Computed properties of ScZn2SbO6 (Fm-3m)

ScZn2SbO6 was built from ScCd2SbO6 (Fm-3m; itself made from ScPb2TaO6 by substitution) by replacing Cd by Zn.

PBE: plane-wave DFT (VASP), gave the structure
MACE-MPA-0: machine-learned potential, relaxed for itself
PBEsol: plane-wave DFT (our DFT code), relaxed for itself

Computing times, on virtual CPUs of a shared Intel Xeon (Granite Rapids) server
Method | k-points | One run
PBE (VASP) | 7×7×7 | not given
PBEsol (our DFT code) | 7×7×7 | 10 s on 1 CPU
r2SCAN (our DFT code) | 7×7×7 | 22 s on 1 CPU
MACE-MPA-0 | n/a | under 1 s on 1 CPU
One run is the wall time to compute the 10-atom cell from scratch, at fixed geometry with those k-points, plus any analysis of its bands, orbitals and charges, which differs between methods.

A machine-learned potential finds that this structure, once disturbed, distorts and gains at least 584 meV per atom.

data_ScZn2SbO6
_symmetry_space_group_name_H-M 'Fm-3m'
_symmetry_Int_Tables_number 225
_cell_length_a 7.979
_cell_length_b 7.979
_cell_length_c 7.979
_cell_angle_alpha 90
_cell_angle_beta 90
_cell_angle_gamma 90
loop_
_atom_site_label
_atom_site_fract_x
_atom_site_fract_y
_atom_site_fract_z
O1 0 0 0.2549
Sc1 0 0 0
Zn1 0.25 0.25 0.25
Sb1 0 0 0.5

Sc has 6 O at 2.03 Å; Sb has 6 O at 1.96 Å.

Formation energy (eV/atom): PBE gives −1.373, PBEsol gives −1.388
Volume per atom (Å³): PBE gives 12.70, MACE-MPA-0 gives 12.60, PBEsol gives 12.23

It has no band gap in PBE.

At 0 K, MACE-MPA-0 finds it unstable, with imaginary vibration at the zone centre (down to 327i cm⁻¹).